Relaxed structures: Mo2V2S3Te5

One point defect at a time was put into Mo2V2S3Te5: Te-on-S antisite (site 3 of 3); Mo vacancy (site 1 of 2); V-on-Te antisite (site 5 of 5). The perfect cell has 36 atoms. Its lattice was held, and the atoms relaxed.

Mo2V2S3Te5 (P3m1), spin-polarized, relaxed in rVV10:
{"group": "P3m1", "cell": {"a": 3.463, "c": 26.675}, "sites": [["Mo", "1b", "1/3", "2/3", 0.3891], ["Mo", "1b", "1/3", "2/3", 0.8755], ["S", "1b", "1/3", "2/3", 0.6852], ["S", "1c", "2/3", "1/3", 0.4439], ["S", "1c", "2/3", "1/3", 0.93], ["Te", "1b", "1/3", "2/3", 0.0498], ["Te", "1b", "1/3", "2/3", 0.186], ["Te", "1b", "1/3", "2/3", 0.5651], ["Te", "1c", "2/3", "1/3", 0.3176], ["Te", "1c", "2/3", "1/3", 0.8039], ["V", "1c", "2/3", "1/3", 0.1178], ["V", "1c", "2/3", "1/3", 0.6362]]}

A neutral Te-on-S antisite (site 3 of 3) in Mo2V2S3Te5 (P3m1), 36-atom cell, spin-polarized, relaxed in rVV10:
{"group": "P31m", "cell": {"a": 5.998, "c": 26.675}, "sites": [["Mo", "3c", 0, 0.3333, 0.3898], ["Mo", "3c", 0, 0.3558, 0.8712], ["S", "1a", 0, 0, 0.4445], ["S", "2b", "1/3", "2/3", 0.4445], ["S", "2b", "1/3", "2/3", 0.9271], ["S", "3c", 0, 0.3331, 0.6827], ["Te", "1a", 0, 0, 0.3184], ["Te", "1a", 0, 0, 0.8052], ["Te", "1a", 0, 0, 0.9378], ["Te", "2b", "1/3", "2/3", 0.3184], ["Te", "2b", "1/3", "2/3", 0.7977], ["Te", "3c", 0, 0.3325, 0.1898], ["Te", "3c", 0, 0.3333, 0.5629], ["Te", "3c", 0, 0.3354, 0.0541], ["V", "1a", 0, 0, 0.1212], ["V", "1a", 0, 0, 0.6339], ["V", "2b", "1/3", "2/3", 0.1222], ["V", "2b", "1/3", "2/3", 0.6338]]}

A neutral Mo vacancy (site 1 of 2) in Mo2V2S3Te5 (P3m1), 36-atom cell, spin-polarized, relaxed in rVV10:
{"group": "P31m", "cell": {"a": 5.998, "c": 26.675}, "sites": [["Mo", "1a", 0, 0, 0.8743], ["Mo", "2b", "1/3", "2/3", 0.3976], ["Mo", "2b", "1/3", "2/3", 0.8744], ["S", "1a", 0, 0, 0.6841], ["S", "2b", "1/3", "2/3", 0.6842], ["S", "3c", 0, 0.6536, 0.4452], ["S", "3c", 0, 0.6667, 0.9288], ["Te", "1a", 0, 0, 0.0486], ["Te", "1a", 0, 0, 0.1855], ["Te", "1a", 0, 0, 0.564], ["Te", "2b", "1/3", "2/3", 0.0486], ["Te", "2b", "1/3", "2/3", 0.1848], ["Te", "2b", "1/3", "2/3", 0.5643], ["Te", "3c", 0, 0.6587, 0.3203], ["Te", "3c", 0, 0.6666, 0.8027], ["V", "3c", 0, 0.6667, 0.6352], ["V", "3c", 0, 0.667, 0.1167]]}

A neutral V-on-Te antisite (site 5 of 5) in Mo2V2S3Te5 (P3m1), 36-atom cell, spin-polarized, relaxed in rVV10:
{"group": "P31m", "cell": {"a": 5.998, "c": 26.675}, "sites": [["Mo", "1a", 0, 0, 0.3891], ["Mo", "1a", 0, 0, 0.8758], ["Mo", "2b", "1/3", "2/3", 0.3896], ["Mo", "2b", "1/3", "2/3", 0.8754], ["S", "1a", 0, 0, 0.6689], ["S", "2b", "1/3", "2/3", 0.6866], ["S", "3c", 0, 0.6662, 0.9301], ["S", "3c", 0, 0.6686, 0.4443], ["Te", "1a", 0, 0, 0.0504], ["Te", "1a", 0, 0, 0.1866], ["Te", "2b", "1/3", "2/3", 0.0504], ["Te", "2b", "1/3", "2/3", 0.1865], ["Te", "2b", "1/3", "2/3", 0.5612], ["Te", "3c", 0, 0.666, 0.3178], ["Te", "3c", 0, 0.6676, 0.8039], ["V", "1a", 0, 0, 0.5819], ["V", "3c", 0, 0.6391, 0.6349], ["V", "3c", 0, 0.6667, 0.1184]]}
